Computed properties of C12Cl8N4Se2 (C2/m)

This crystal was derived from C12H8N4O2 (C2/m) by replacing H by Cl, then replacing O by Se.

The geometry is from r2SCAN+D3(BJ) (our DFT code, 500 eV cutoff) under symmetry constraints. Values from the hybrid HSE06+D3(BJ) (our DFT code) follow a separate relaxation.

Computing times, on virtual CPUs of a shared AMD EPYC server
Method | k-points | One run
r2SCAN+D3(BJ) (our DFT code) | 4×4×2 | 1.7 min on 1 CPU
r2SCAN+D3(BJ) (VASP) | 4×4×2 | not given
r2SCAN+D4 (our DFT code) | 4×4×2 | 53 s on 1 CPU
TASK (VASP) | 4×4×2 | not given
r2SCANh (VASP) | 2×2×1 | not given
HSE06+D3(BJ) (our DFT code) | 3×3×2 | 2 min on 2 CPUs
One run is the wall time to compute the 26-atom cell from scratch, at fixed geometry with those k-points, plus any analysis of its bands, orbitals and charges, which differs between methods. Semilocal runs correct the energies, forces and stresses of HSE06+D3(BJ) (our DFT code) for a coarse k-mesh, and a single run's time leaves them out.

An atom moved by 1.1 Å as the cell relaxed, so its bonds may not be those that it was built with. The cell's proportions changed by 32% as it relaxed. A machine-learned potential finds that this structure, once disturbed, distorts and gains at least 48 meV per atom. The formation energy's elemental references include diamond-cubic C. HSE06+D3(BJ) (our DFT code): In tests on layered crystals, this functional made a layer's own lattice about 1% too small, and put the layers about 3% too close. The HSE06+D3(BJ) k-mesh is coarse, which can put its gap about 0.05 eV off. A review of the runs doubts the band gap from HSE06+D3(BJ) (our DFT code) and r2SCANh (VASP), as a missing or small moment may come from starting with too little spin, or none.

Band gap (eV): r2SCAN+D3(BJ) gives 0.28, HSE06+D3(BJ) gives 0.50
Formation energy (eV/atom): r2SCAN+D3(BJ) gives 0.259, HSE06+D3(BJ) gives 0.315
Volume per atom (Å³): r2SCAN+D3(BJ) gives 17.37, HSE06+D3(BJ) gives 17.29

The r2SCAN+D3(BJ) gap is so narrow that the bands may be crossed or inverted. The machine-learned potential SevenNet-l3i5+D3(BJ) has no result, as it relaxes the crystal to another structure.

At 0 K, rVV10 in our DFT code finds it unstable against strain. In r2SCAN+D3(BJ) it is unstable against its elements.

Monoclinic, C2/m (No. 12), with a = 8.648 Å, b = 6.985 Å, c = 15.230 Å, β = 100.9°
Cl 4i (0.136, 0, 0.4604), 4i (0.069, 0, 0.8211), 4i (0.223, 0, 0.0525), 4i (0.557, 0, 0.1878)
C 4i (0.407, 0, 0.5660), 4i (0.429, 0, 0.4044), 4i (0.341, 0, 0.4739), 4i (0.129, 0, 0.2167), 4i (0.246, 0, 0.1653), 4i (0.386, 0, 0.2268)
N 4i (0.349, 0, 0.3120), 4i (0.190, 0, 0.3019)
Se 4i (0.248, 0, 0.6364)